Computed properties of RbTaI6 (R-3m)

This crystal was derived from RbVCl6 (C2/m) by replacing V by Ta, then replacing Cl by I.

How was it computed?
The geometry is from HSE06 (VASP, 450 eV cutoff) under symmetry constraints. Values from r2SCAN (VASP) and the machine-learned potential PET-MAD-S 1.6 follow a separate relaxation.

Computing times, on virtual CPUs of a shared Intel Xeon server
Method | k-points | One run
HSE06 (VASP) | 3×3×3 | not given
r2SCAN (VASP) | 4×4×4 | not given
SCAN (GPAW) | 4×4×4 | 4.9 min on 4 CPUs
LMBJ (VASP) | 4×4×4 | not given
HSEsol (VASP) | 3×3×3 | not given
PET-MAD-S 1.6 | n/a | under 1 s on 1 CPU
One run is the wall time to compute the 8-atom cell from scratch, at fixed geometry with those k-points, plus any analysis of its bands, orbitals and charges, which differs between methods. Semilocal runs correct the energies, forces and stresses of HSE06 (VASP) and HSEsol (VASP) for a coarse k-mesh, and a single run's time leaves them out.

Spin-orbit coupling is left out of the properties listed below, though the crystal holds I. The formation energy's elemental references include the I2 molecule. The HSE06 k-mesh is coarse, which can put its gap about 0.05 eV off. A review of the runs doubts the harmonic-mean electron mass and band gap from PBEsol (GPAW), as the result may owe much to the strain of another method's geometry.

What does the calculation predict?
Band gap (eV): HSE06 gives 1.86, r2SCAN gives 1.02
Formation energy (eV/atom): HSE06 gives −0.886, r2SCAN gives −1.005, PET-MAD-S 1.6 gives −0.990
Volume per atom (Å³): HSE06 gives 49.09, r2SCAN gives 44.84, PET-MAD-S 1.6 gives 42.90
Harmonic-mean electron mass (m_e): HSE06 gives 1.615, r2SCAN gives 1.167

In HSE06 the gap is indirect; the valence edge is mainly I p. LMBJ in the program VASP disagrees on the harmonic-mean electron mass, giving 2.441 m_e. Local-orbital PBEsol in the program GPAW disagrees on the harmonic-mean electron mass, giving 2.048 m_e.

What is known of its stability?
At 0 K, PBEsol in the program VASP finds almost no stiffness against one strain.

Where are the atoms?
The crystal is trigonal (R-3m). Its primitive cell in extended XYZ format, in Å:
8
Lattice="4.667 -5.9966 0.3798 4.667 5.9966 0.3798 -3.5548 0 6.7267" pbc="T T T"
I 0.149 0 3.862
I 5.631 0 3.624
I 2.968 -1.942 5.679
I 2.811 1.942 1.807
I 2.811 -1.942 1.807
I 2.968 1.942 5.679
Ta 2.89 0 3.743
Rb 0 0 0